Relaxed structures: MgSc3Co2

In MgSc3Co2, a fraction x of the Co atoms was replaced by Fe. Every composition used one cell of 12 atoms with 4 of these sites, and the atoms and the lattice relaxed.

MgSc3Co2 (P4/mmm), spin-polarized, relaxed in r2SCAN (doubtful: two programs disagree under PBEsol):
{"group": "P4/mmm", "cell": {"a": 3.177, "c": 10.926}, "sites": [["Co", "2h", 0.5, 0.5, 0.1487], ["Mg", "1d", 0.5, 0.5, 0.5], ["Sc", "1a", 0, 0, 0], ["Sc", "2g", 0, 0, 0.282]]}

MgSc3Co2 (P4/mmm), spin-polarized, relaxed in r2SCAN+rVV10:
{"group": "P4/mmm", "cell": {"a": 3.167, "c": 10.89}, "sites": [["Co", "2h", 0.5, 0.5, 0.1485], ["Mg", "1d", 0.5, 0.5, 0.5], ["Sc", "1a", 0, 0, 0], ["Sc", "2g", 0, 0, 0.2823]]}

MgSc3Co2 (P4/mmm), spin-polarized, relaxed in HSE06:
{"group": "P4/mmm", "cell": {"a": 3.223, "c": 10.939}, "sites": [["Co", "2h", 0.5, 0.5, 0.1511], ["Mg", "1d", 0.5, 0.5, 0.5], ["Sc", "1a", 0, 0, 0], ["Sc", "2g", 0, 0, 0.2857]]}

MgSc3Co2 (P4/mmm), spin-polarized, relaxed in HISS:
{"group": "P4/mmm", "cell": {"a": 3.233, "c": 10.976}, "sites": [["Co", "2h", 0.5, 0.5, 0.1509], ["Mg", "1d", 0.5, 0.5, 0.5], ["Sc", "1a", 0, 0, 0], ["Sc", "2g", 0, 0, 0.2866]]}

Mg2Sc6FeCo3 (I4mm), spin-polarized, relaxed in PBEsol:
{"group": "I4mm", "cell": {"a": 4.386, "c": 21.593}, "sites": [["Co", "2a", 0, 0, 0.4263], ["Co", "2a", 0, 0, 0.5728], ["Co", "2a", 0, 0, 0.9262], ["Fe", "2a", 0, 0, 0.0739], ["Mg", "2a", 0, 0, 0.2497], ["Mg", "2a", 0, 0, 0.7507], ["Sc", "4b", 0, 0.5, 0.0005], ["Sc", "4b", 0, 0.5, 0.14], ["Sc", "4b", 0, 0.5, 0.3597]]}

MgSc3FeCo (I4/mmm), relaxed in PBEsol (doubtful: two programs disagree under PBEsol):
{"group": "I4/mmm", "cell": {"a": 4.374, "c": 21.71}, "sites": [["Co", "4e", 0, 0, 0.323], ["Fe", "4e", 0, 0, 0.176], ["Mg", "2a", 0, 0, 0], ["Mg", "2b", 0, 0, 0.5], ["Sc", "4d", 0, 0.5, 0.25], ["Sc", "8g", 0, 0.5, 0.1106]]}

MgSc3FeCo (I4/mmm), relaxed in r2SCAN+rVV10 (doubtful: the cells may be in different spin or electronic states, so their differences needn't come from the stated change):
{"group": "I4/mmm", "cell": {"a": 4.418, "c": 21.664}, "sites": [["Co", "4e", 0, 0, 0.3233], ["Fe", "4e", 0, 0, 0.1758], ["Mg", "2a", 0, 0, 0], ["Mg", "2b", 0, 0, 0.5], ["Sc", "4d", 0, 0.5, 0.25], ["Sc", "8g", 0, 0.5, 0.11]]}

MgSc3FeCo (I4/mmm), relaxed in HSE06 (doubtful: the cells may be in different spin or electronic states, so their differences needn't come from the stated change):
{"group": "I4/mmm", "cell": {"a": 4.446, "c": 21.607}, "sites": [["Co", "4e", 0, 0, 0.3235], ["Fe", "4e", 0, 0, 0.1759], ["Mg", "2a", 0, 0, 0], ["Mg", "2b", 0, 0, 0.5], ["Sc", "4d", 0, 0.5, 0.25], ["Sc", "8g", 0, 0.5, 0.1099]]}

MgSc3FeCo (I4/mmm), relaxed in HISS (doubtful: the cells may be in different spin or electronic states, so their differences needn't come from the stated change):
{"group": "I4/mmm", "cell": {"a": 4.451, "c": 21.528}, "sites": [["Co", "4e", 0, 0, 0.3233], ["Fe", "4e", 0, 0, 0.1763], ["Mg", "2a", 0, 0, 0], ["Mg", "2b", 0, 0, 0.5], ["Sc", "4d", 0, 0.5, 0.25], ["Sc", "8g", 0, 0.5, 0.1099]]}

Mg2Sc6Fe3Co (I4mm), relaxed in PBEsol:
{"group": "I4mm", "cell": {"a": 4.382, "c": 21.653}, "sites": [["Co", "2a", 0, 0, 0.5732], ["Fe", "2a", 0, 0, 0.0743], ["Fe", "2a", 0, 0, 0.4266], ["Fe", "2a", 0, 0, 0.9265], ["Mg", "2a", 0, 0, 0.2496], ["Mg", "2a", 0, 0, 0.751], ["Sc", "4b", 0, 0.5, 0.1389], ["Sc", "4b", 0, 0.5, 0.3616], ["Sc", "4b", 0, 0.5, 0.4989]]}

MgSc3Fe2 (P4/mmm), relaxed in r2SCAN+rVV10 (doubtful: the cells may be in different spin or electronic states, so their differences needn't come from the stated change):
{"group": "P4/mmm", "cell": {"a": 3.14, "c": 10.733}, "sites": [["Fe", "2h", 0.5, 0.5, 0.1478], ["Mg", "1d", 0.5, 0.5, 0.5], ["Sc", "1a", 0, 0, 0], ["Sc", "2g", 0, 0, 0.278]]}
